Relaxed structures: HfGeO4

Films of HfGeO4 with (001) faces were cut to different thicknesses. Each has the bulk's composition, and bare surfaces. The in-plane lattice was held at the bulk's, and all atoms relaxed.

The (001) surface of HfGeO4 (I41/a), 5.2 Å film, relaxed in PBEsol (VASP):
12
Lattice="4.8429 0 0 0 4.8429 0 0 0 17.3442" pbc="T T F"
O 3.695 1.377 6.503
O 1.148 3.466 6.503
Ge 2.421 2.421 7.191
Hf 0 0 7.484
O 1.558 1.142 8.117
O 3.285 3.701 8.117
O 3.98 1.142 9.228
O 0.863 3.701 9.228
Hf 2.421 0 9.86
Ge 0 2.421 10.154
O 1.273 1.377 10.841
O 3.57 3.466 10.841

The (001) surface of HfGeO4 (I41/a), 7.8 Å film, relaxed in PBEsol (VASP):
18
Lattice="4.8429 0 0 0 4.8429 0 0 0 19.9537" pbc="T T F"
O 3.671 1.367 6.478
O 1.172 3.476 6.478
Ge 2.421 2.421 7.19
Hf 0 0 7.449
O 1.534 1.174 8.145
O 3.309 3.668 8.145
O 3.995 1.079 9.17
O 0.847 3.764 9.17
Hf 2.421 0 9.977
Ge 0 2.421 9.977
O 1.342 1.574 10.784
O 3.501 3.269 10.784
O 3.596 0.888 11.809
O 1.247 3.955 11.809
Hf 2.421 2.421 12.505
Ge 0 0 12.763
O 1.054 1.25 13.475
O 3.789 3.593 13.475

The (001) surface of HfGeO4 (I41/a), 10.4 Å film, relaxed in PBEsol (VASP):
24
Lattice="4.8429 0 0 0 4.8429 0 0 0 22.5632" pbc="T T F"
O 3.667 1.366 6.473
O 1.176 3.477 6.473
Ge 2.421 2.421 7.19
Hf 0 0 7.444
O 1.532 1.178 8.149
O 3.311 3.665 8.149
O 3.996 1.084 9.154
O 0.847 3.759 9.154
Hf 2.421 0 9.971
Ge 0 2.421 9.964
O 1.317 1.575 10.816
O 3.526 3.268 10.816
O 3.526 0.846 11.747
O 1.317 3.997 11.747
Ge 0 0 12.599
Hf 2.421 2.421 12.592
O 0.847 1.338 13.409
O 3.996 3.505 13.409
O 3.311 1.244 14.414
O 1.532 3.599 14.414
Hf 0 2.421 15.119
Ge 2.421 0 15.374
O 1.176 1.056 16.09
O 3.667 3.787 16.09
